Relaxed structures: Pb3Zr2O7

In Pb3Zr2O7, every Zr atom was replaced by Ti, V, Mo or Hf. Each began in the structure of Pb3Zr2O7, and the atoms and the lattice relaxed within its symmetry.

Pb3Zr2O7 (I4/mmm), unstable to distortion according to a learned potential, relaxed in PBE (SIESTA):
{"group": "I4/mmm", "cell": {"a": 4.185, "c": 21.346}, "sites": [["O", "2a", 0, 0, 0], ["O", "4e", 0, 0, 0.1982], ["O", "8g", 0, 0.5, 0.0967], ["Pb", "2b", 0, 0, 0.5], ["Pb", "4e", 0, 0, 0.3113], ["Zr", "4e", 0, 0, 0.0985]]}

Pb3Ti2O7 (I4/mmm), unstable to distortion according to a learned potential, relaxed in r2SCAN (our DFT code):
{"group": "I4/mmm", "cell": {"a": 3.922, "c": 20.752}, "sites": [["O", "2a", 0, 0, 0], ["O", "4e", 0, 0, 0.1904], ["O", "8g", 0, 0.5, 0.0958], ["Pb", "2b", 0, 0, 0.5], ["Pb", "4e", 0, 0, 0.3143], ["Ti", "4e", 0, 0, 0.0966]]}

Pb3Ti2O7 (I4/mmm), unstable to distortion according to a learned potential, relaxed in PBE (SIESTA):
{"group": "I4/mmm", "cell": {"a": 3.96, "c": 21.05}, "sites": [["O", "2a", 0, 0, 0], ["O", "4e", 0, 0, 0.1897], ["O", "8g", 0, 0.5, 0.0954], ["Pb", "2b", 0, 0, 0.5], ["Pb", "4e", 0, 0, 0.3148], ["Ti", "4e", 0, 0, 0.0963]]}

Pb3V2O7 (I4/mmm), unstable to distortion according to a learned potential, relaxed in PBEsol (our DFT code):
{"group": "I4/mmm", "cell": {"a": 3.81, "c": 20.646}, "sites": [["O", "2a", 0, 0, 0], ["O", "4e", 0, 0, 0.1896], ["O", "8g", 0, 0.5, 0.0943], ["Pb", "2b", 0, 0, 0.5], ["Pb", "4e", 0, 0, 0.3125], ["V", "4e", 0, 0, 0.0935]]}

Pb3V2O7 (I4/mmm), unstable to distortion according to a learned potential, relaxed in PBE (SIESTA):
{"group": "I4/mmm", "cell": {"a": 3.876, "c": 21.033}, "sites": [["O", "2a", 0, 0, 0], ["O", "4e", 0, 0, 0.1878], ["O", "8g", 0, 0.5, 0.0941], ["Pb", "2b", 0, 0, 0.5], ["Pb", "4e", 0, 0, 0.314], ["V", "4e", 0, 0, 0.0935]]}

Pb3Mo2O7 (I4/mmm), unstable to distortion according to a learned potential, relaxed in PBEsol (our DFT code):
{"group": "I4/mmm", "cell": {"a": 3.954, "c": 20.842}, "sites": [["Mo", "4e", 0, 0, 0.0945], ["O", "2a", 0, 0, 0], ["O", "4e", 0, 0, 0.1912], ["O", "8g", 0, 0.5, 0.0944], ["Pb", "2b", 0, 0, 0.5], ["Pb", "4e", 0, 0, 0.3081]]}

Pb3Mo2O7 (I4/mmm), unstable to distortion according to a learned potential, relaxed in PBE (SIESTA):
{"group": "I4/mmm", "cell": {"a": 4.003, "c": 21.324}, "sites": [["Mo", "4e", 0, 0, 0.0944], ["O", "2a", 0, 0, 0], ["O", "4e", 0, 0, 0.1903], ["O", "8g", 0, 0.5, 0.0944], ["Pb", "2b", 0, 0, 0.5], ["Pb", "4e", 0, 0, 0.3089]]}

Pb3Hf2O7 (I4/mmm), unstable to distortion according to a learned potential, relaxed in PBEsol (our DFT code):
{"group": "I4/mmm", "cell": {"a": 4.113, "c": 20.909}, "sites": [["Hf", "4e", 0, 0, 0.0987], ["O", "2a", 0, 0, 0], ["O", "4e", 0, 0, 0.199], ["O", "8g", 0, 0.5, 0.0968], ["Pb", "2b", 0, 0, 0.5], ["Pb", "4e", 0, 0, 0.3109]]}

Pb3Hf2O7 (I4/mmm), unstable to distortion according to a learned potential, relaxed in PBE (SIESTA):
{"group": "I4/mmm", "cell": {"a": 4.154, "c": 21.316}, "sites": [["Hf", "4e", 0, 0, 0.0981], ["O", "2a", 0, 0, 0], ["O", "4e", 0, 0, 0.1971], ["O", "8g", 0, 0.5, 0.0965], ["Pb", "2b", 0, 0, 0.5], ["Pb", "4e", 0, 0, 0.3112]]}

Pb3Ti2O7 (I4/mmm), held on the lattice of Pb3Zr2O7, relaxed in r2SCAN (our DFT code):
{"group": "I4/mmm", "cell": {"a": 4.156, "c": 21.05}, "sites": [["O", "2a", 0, 0, 0], ["O", "4e", 0, 0, 0.1828], ["O", "8g", 0, 0.5, 0.0942], ["Pb", "2b", 0, 0, 0.5], ["Pb", "4e", 0, 0, 0.3259], ["Ti", "4e", 0, 0, 0.0955]]}

Pb3Ti2O7 (I4/mmm), held on the lattice of Pb3Zr2O7, relaxed in PBE (SIESTA):
{"group": "I4/mmm", "cell": {"a": 4.185, "c": 21.345}, "sites": [["O", "2a", 0, 0, 0], ["O", "4e", 0, 0, 0.1824], ["O", "8g", 0, 0.5, 0.0936], ["Pb", "2b", 0, 0, 0.5], ["Pb", "4e", 0, 0, 0.3256], ["Ti", "4e", 0, 0, 0.0951]]}
